Relaxed structures: HgZn5Se6

One point defect at a time was put into HgZn5Se6: Zn vacancy (site 1 of 5); Se vacancy (site 2 of 6); Se vacancy (site 3 of 6). The perfect cell has 24 atoms. Its lattice was held, and the atoms relaxed.

HgZn5Se6 (Pm), relaxed in PBEsol (VASP):
{"group": "Pm", "cell": {"a": 7.01, "b": 4.039, "c": 9.921, "beta": 90.11}, "sites": [["Hg", "1a", 0.3308, 0, 0.3382], ["Se", "1a", 0.3319, 0, 0.6022], ["Se", "1a", 0.6701, 0, 0.9114], ["Se", "1a", 0.9818, 0, 0.2457], ["Se", "1b", 0.1652, 0.5, 0.9218], ["Se", "1b", 0.5183, 0.5, 0.2354], ["Se", "1b", 0.8341, 0.5, 0.5814], ["Zn", "1a", 0.6712, 0, 0.6654], ["Zn", "1a", 0.998, 0, 0.9998], ["Zn", "1b", 0.1612, 0.5, 0.6746], ["Zn", "1b", 0.5037, 0.5, 0.9903], ["Zn", "1b", 0.8338, 0.5, 0.3338]]}

A neutral Zn vacancy (site 1 of 5) in HgZn5Se6 (Pm), 24-atom cell, relaxed in r2SCAN (VASP):
23
Lattice="0 -8.1168 0 7.0473 -4.0584 0.0076 0.0107 4.0584 9.9752" pbc="T T T"
Se 3.4 -6.052 2.347
Se 3.4 -2.065 2.347
Se 0.194 0 2.279
Se 0.149 -4.058 2.441
Zn 1.144 -6.145 3.339
Zn 1.144 -1.972 3.339
Hg 4.718 -8.117 3.351
Hg 4.893 -4.058 3.358
Se 1.155 -6.088 5.817
Se 1.155 -2.029 5.817
Se 4.703 -8.117 6.003
Se 4.691 -4.058 5.995
Zn 2.305 -4.058 6.715
Zn 2.313 0 6.672
Zn 5.893 -6.08 6.808
Zn 5.893 -2.037 6.808
Se 2.259 -4.058 9.138
Se 2.336 0 9.124
Se 5.908 -6.126 9.229
Se 5.908 -1.991 9.229
Zn 3.539 -6.024 9.827
Zn 3.539 -2.093 9.827
Zn 7.012 -4.058 9.929

A neutral Zn vacancy (site 1 of 5) in HgZn5Se6 (Pm), 24-atom cell, relaxed in PBEsol (VASP):
23
Lattice="0 -8.0774 0 7.0102 -4.0387 0.0065 0.0092 4.0387 9.9208" pbc="T T T"
Se 0.18 0 2.217
Se 3.382 -6.021 2.335
Se 3.382 -2.056 2.335
Se 0.146 -4.039 2.42
Hg 4.692 -8.077 3.33
Zn 1.128 -6.126 3.313
Hg 4.864 -4.039 3.343
Zn 1.128 -1.952 3.313
Se 1.15 -6.059 5.782
Se 1.15 -2.018 5.782
Se 4.682 -8.077 5.967
Se 4.675 -4.039 5.966
Zn 2.304 0 6.639
Zn 2.298 -4.039 6.676
Zn 5.868 -6.053 6.783
Zn 5.868 -2.025 6.783
Se 2.215 -4.039 9.101
Se 2.32 0 9.083
Se 5.894 -6.131 9.198
Se 5.894 -1.946 9.198
Zn 3.524 -5.986 9.771
Zn 3.524 -2.091 9.771
Zn 6.954 -4.039 9.859

A neutral Se vacancy (site 2 of 6) in HgZn5Se6 (Pm), 24-atom cell, relaxed in r2SCAN (VASP):
23
Lattice="0 -8.1168 0 7.0473 -4.0584 0.0076 0.0107 4.0584 9.9752" pbc="T T T"
Zn 0.124 -8.117 0.016
Zn 6.452 -8.117 0.26
Se 3.322 -6.016 2.162
Se 3.322 -2.1 2.162
Se 0.105 0 2.467
Se 0.064 -4.058 2.562
Hg 4.506 -8.117 3.319
Zn 1.197 -6.13 3.385
Hg 4.644 -4.058 3.379
Zn 1.197 -1.987 3.385
Se 1.35 -6.199 5.884
Se 1.35 -1.918 5.884
Se 4.792 -8.117 5.979
Se 4.764 -4.058 5.995
Zn 6.055 -6.08 6.625
Zn 2.315 -4.058 6.613
Zn 6.055 -2.037 6.625
Zn 2.654 0 7.373
Se 5.897 -6.14 9.144
Se 2.408 -4.058 9.065
Se 5.897 -1.977 9.144
Zn 3.425 -1.723 9.62
Zn 3.425 1.723 9.62

A neutral Se vacancy (site 2 of 6) in HgZn5Se6 (Pm), 24-atom cell, relaxed in PBEsol (VASP):
23
Lattice="0 -8.0774 0 7.0102 -4.0387 0.0065 0.0092 4.0387 9.9208" pbc="T T T"
Zn 0.13 -8.077 0.023
Zn 6.41 -8.077 0.261
Se 3.312 -5.985 2.141
Se 3.312 -2.093 2.141
Se 0.102 0 2.468
Se 0.085 -4.039 2.557
Hg 4.508 -8.077 3.26
Zn 1.209 -6.107 3.376
Hg 4.616 -4.039 3.36
Zn 1.209 -1.971 3.376
Se 4.765 -8.077 5.925
Se 1.345 -6.174 5.869
Se 1.345 -1.904 5.869
Se 4.733 -4.039 5.964
Zn 6.013 -6.051 6.605
Zn 2.308 -4.039 6.607
Zn 6.013 -2.026 6.605
Zn 2.626 0 7.273
Se 2.409 -4.039 9.042
Se 5.849 -6.122 9.102
Se 5.849 -1.955 9.102
Zn 3.379 -1.66 9.538
Zn 3.379 1.66 9.538

A neutral Se vacancy (site 3 of 6) in HgZn5Se6 (Pm), 24-atom cell, relaxed in r2SCAN (VASP):
23
Lattice="0 -8.1168 0 7.0473 -4.0584 0.0076 0.0107 4.0584 9.9752" pbc="T T T"
Zn 0.055 -8.064 0.071
Zn 0.055 -4.112 0.071
Se 3.398 -2.029 2.318
Se 3.324 -6.088 2.396
Se 0.327 -4.203 2.55
Se 0.327 0.145 2.55
Hg 4.868 -8.088 3.094
Hg 4.868 -4.088 3.094
Zn 1.134 -2.029 3.28
Zn 1.517 -6.088 4.229
Se 1.188 -2.029 5.761
Se 4.725 -8.084 5.903
Se 4.725 -4.091 5.903
Zn 2.299 -4.244 6.391
Zn 2.299 0.186 6.391
Zn 5.948 -6.088 6.754
Zn 5.272 -2.029 7.014
Se 2.283 -4.1 8.937
Se 2.283 0.041 8.937
Se 5.876 -6.088 9.215
Se 5.841 -2.029 9.353
Zn 3.457 -6.088 9.861
Zn 3.369 -2.029 9.88

A neutral Se vacancy (site 3 of 6) in HgZn5Se6 (Pm), 24-atom cell, relaxed in PBEsol (VASP):
23
Lattice="0 -8.0774 0 7.0102 -4.0387 0.0065 0.0092 4.0387 9.9208" pbc="T T T"
Zn 0.052 -8.025 0.076
Zn 0.052 -4.091 0.076
Se 3.382 -2.019 2.304
Se 3.311 -6.058 2.38
Se 0.332 -4.199 2.546
Se 0.332 0.16 2.546
Hg 4.839 -8.054 3.097
Hg 4.839 -4.062 3.097
Zn 1.12 -2.019 3.258
Zn 1.513 -6.058 4.204
Se 1.184 -2.019 5.727
Se 4.693 -8.037 5.862
Se 4.693 -4.079 5.862
Zn 2.273 -4.235 6.353
Zn 2.273 0.196 6.353
Zn 5.924 -6.058 6.715
Zn 5.258 -2.019 6.963
Se 2.267 -4.081 8.883
Se 2.267 0.042 8.883
Se 5.843 -6.058 9.163
Se 5.813 -2.019 9.305
Zn 3.438 -6.058 9.8
Zn 3.353 -2.019 9.812
